Computed properties of CsPbBr2I (Amm2)

The starting structure is that of CsPbBr3 (Pm-3m), with 1/3 of the Br replaced by I in one ordered arrangement.

How was it computed?
PBEsol: plane-wave DFT (VASP), gave the structure
HSE06@PBE: hybrid DFT (GPAW), at the PBEsol geometry

Computing times, on virtual CPUs of a shared server
Method | k-points | One run
PBEsol (VASP) | 4×3×3 | not given
revTPSS (VASP) | 4×3×3 | not given
HSE06@PBE (GPAW) | 2×2×2 | 98 s on 4 CPUs
One run is the wall time to compute the 10-atom cell from scratch, at fixed geometry with those k-points, plus any analysis of its bands, orbitals and charges, which differs between methods.

A machine-learned potential finds that this structure, once disturbed, distorts and gains at least 19 meV per atom. Spin-orbit coupling is left out of the properties listed below, though the crystal holds I and Pb. The formation energy's elemental references include the Br2 molecule and the I2 molecule.

Where are the atoms?
The crystal is orthorhombic (Amm2). Its primitive cell in JSON:
{"lattice_angstrom": [[6.0802, 0.0, 0.0], [0.0, 5.8605, 6.1224], [0.0, -5.8605, 6.1224]], "species": ["Br", "Br", "Br", "Br", "I", "I", "Cs", "Cs", "Pb", "Pb"], "fractional": [[0.5, 0.2202, 0.7202], [0.5, 0.2458, 0.2458], [0.5, 0.7202, 0.2202], [0.0, 0.4808, 0.4808], [0.0, 0.0372, 0.0372], [0.5, 0.7436, 0.7436], [0.0, 0.5186, 0.0462], [0.0, 0.0462, 0.5186], [0.5, 0.0008, 0.0008], [0.5, 0.4866, 0.4866]]}

What does the calculation predict?
Property | Method and value
Band gap (eV) | PBEsol gives 1.50, HSE06@PBE gives 2.10
Formation energy (eV/atom) | PBEsol gives −1.318
Volume per atom (Å³) | PBEsol gives 43.63
Harmonic-mean electron mass (m_e) | PBEsol gives 0.265

In PBEsol the gap is direct; the valence edge is mainly Pb s, I p and Br p; the conduction edge is mainly Pb p.

What has been measured?
A sample of this composition has been made, with a cell that fits Pm-3m (Lin et al., 2018).

What is known of its stability?
At 0 K, the machine-learned potential PET-OMAD-S+D3(BJ) finds it unstable, with imaginary vibration at the zone centre (down to 28i cm⁻¹).